Relaxed structures: ScCu

In ScCu, every Sc atom was replaced by Ti or Zr. Each began in the structure of ScCu, and the atoms and the lattice relaxed within its symmetry.

TiCu (Pm-3m), held on the lattice of ScCu, spin-polarized, relaxed in PBE (GPAW):
{"group": "Pm-3m", "cell": {"a": 3.259}, "sites": [["Cu", "1a", 0, 0, 0], ["Ti", "1b", 0.5, 0.5, 0.5]]}
